Crystal record: Mn2Ag4GaSn (R-3m)

The starting structure is that of Ni2MnSn (Fm-3m), with half of the Sn replaced by Ga and Ni replaced by Ag in one ordered arrangement.

How was it computed?
Structure relaxed by PBE in the program VASP. Relaxed separately: the machine-learned potential PET-OMat-S.

Computing times, on virtual CPUs of a shared server
Method | k-points | One run
PBE (VASP) | 9×9×9 | not given
SCAN (GPAW) | 9×9×9 | 22 min on 8 CPUs
PET-OMat-S | n/a | under 1 s on 1 CPU
One run is the wall time to compute the 8-atom cell from scratch, at fixed geometry with those k-points, plus any analysis of its bands, orbitals and charges, which differs between methods.

A machine-learned potential finds that this structure, once disturbed, distorts and gains at least 32 meV per atom. The density of states is a broadened average over interpolated bands, and can be 20% or more from the value at the Fermi level itself. The formation energy's elemental references include antiferromagnetic fcc Mn. The spins were started parallel, and another order may lie lower.

Where are the atoms?
The crystal is trigonal (R-3m). Its primitive cell in extended XYZ format, in Å:
8
Lattice="-4.6405 0 0 2.3202 -4.0188 0 2.3202 1.3396 7.5979" pbc="T T T"
Mn 0 0 5.676
Mn 0 -2.679 1.921
Ga 0 0 0
Ag -2.32 -1.34 0.847
Ag 2.32 -1.34 6.75
Ag 0 -2.679 4.883
Ag 0 0 2.715
Sn 2.32 -1.34 3.799

What is known of its stability?
At 0 K, PET-OMat-S finds almost no stiffness against one strain. In PBE it is unstable against its elements.

What does the calculation predict?
Formation energy (eV/atom): PBE gives 0.127, PET-OMat-S gives 0.116
Spin moment per atom (μB): PBE gives 1.03
Volume per atom (Å³): PBE gives 17.71, PET-OMat-S gives 17.62
Density of states at E_F (states/eV per atom): PBE gives 0.34

It has no band gap in PBE.